Relaxed structures: Mo3TlTe3

Films of Mo3TlTe3 with (0001) faces were cut to different thicknesses. Each has the bulk's composition, and bare surfaces. The in-plane lattice was held at the bulk's, and all atoms relaxed.

Mo3TlTe3 (P63/m), relaxed in PBEsol (Quantum ESPRESSO):
{"group": "P6_3/m", "cell": {"a": 9.428, "c": 4.553}, "sites": [["Mo", "6h", 0.0278, 0.1731, 0.75], ["Te", "6h", 0.0603, 0.3713, 0.25], ["Tl", "2d", "1/3", "2/3", 0.75]]}

The (0001) surface of Mo3TlTe3 (P63/m), 4.6 Å film, relaxed in PBEsol (Quantum ESPRESSO):
14
Lattice="9.4278 0 0 -4.7139 8.1648 0 0 0 15.28" pbc="T T F"
Te 6.345 0.627 6.403
Te 2.085 2.356 6.403
Te 5.712 5.181 6.403
Mo -0.474 1.398 6.585
Mo 3.741 7.055 6.585
Mo -3.266 7.877 6.585
Tl 0 5.443 6.859
Tl 4.714 2.722 8.421
Mo 7.98 0.288 8.695
Mo 0.973 1.11 8.695
Mo 5.188 6.767 8.695
Te -0.998 2.984 8.877
Te 2.629 5.808 8.877
Te -1.631 7.537 8.877
